Crystal record: Ti4N3SO (Cm)

Ti4N3SO was derived from Ti4N3O2 (C2/m) by replacing 50% of the O by S in an ordered pattern.

Method
The geometry is from r2SCAN (VASP, 520 eV cutoff) under symmetry constraints. Values from PBEsol (Quantum ESPRESSO) and the machine-learned potential MACE-MPA-0 follow a separate relaxation.

Computing times, on virtual CPUs of a shared Intel Xeon server
Method | k-points | One run
r2SCAN (VASP) | 12×12×12 | not given
r2SCAN (GPAW) | 12×12×12 | 95 min on 8 CPUs
PBEsol (Quantum ESPRESSO) | 12×12×12 | not given
SCAN (VASP) | 12×12×12 | not given
MACE-MPA-0 | n/a | under 1 s on 1 CPU
PBEsol+DMFT (w2dynamics) | 12×12×12 | not given
One run is the wall time to compute the 9-atom cell from scratch, at fixed geometry with those k-points, plus any analysis of its bands, orbitals and charges, which differs between methods. DMFT's k-points and times are for primitive cells, which can have fewer atoms, and one run covers its bands and all the iterations of its loop.

The formation energy's elemental references include the S8 molecule. The density of states is a broadened average over interpolated bands, and can be 20% or more from the value at the Fermi level itself. The k-mesh alone can make changes of about 3% in the density of states, so its trend here is hardly resolved.

Structure
Monoclinic, Cm (No. 8), with a = 10.073 Å, b = 2.999 Å, c = 7.912 Å, β = 116.9°
N 2a (0.0016, 0, 0.996), 2a (0.7862, 0, 0.166), 2a (0.2101, 0, 0.817)
S 2a (0.6020, 0, 0.409)
O 2a (0.4052, 0, 0.657)
Ti 2a (0.8152, 0, 0.738), 2a (0.1878, 0, 0.243), 2a (0.6014, 0, 0.884), 2a (0.3905, 0, 0.091)

Properties
Property | r2SCAN | PBEsol | MACE-MPA-0
Formation energy (eV/atom) | −2.025 | −1.957 | −1.827
Volume per atom (Å³) | 11.84 | 11.45 | 11.34
Bulk modulus (GPa) | n/a | n/a | 132
Density of states within 0.4 eV of E_F (states/eV per atom) | 0.37 | 0.36 | n/a

It has no band gap in r2SCAN, and the states at the Fermi level are mainly Ti d. Dynamical mean-field theory (PBEsol+DMFT in w2dynamics; U = 4.6 eV and J = 0.57 eV on Ti d; a static U of 6 eV on N p and 8 eV on O p and 3 eV on S p) describes the paramagnet at 600 K. Such results depend on U and J, and some true Mott insulators stay metals. The paramagnet is a Fermi liquid. It has a mass enhancement of 1.2 and no large unscreened d moment.

Stability
At 0 K, MACE-MPA-0 finds no imaginary vibration in a supercell of 72 atoms. Its r2SCAN energy of mixing from Ti4N3O2 and Ti4N3S2 in the C2/m structure is +53 meV/atom.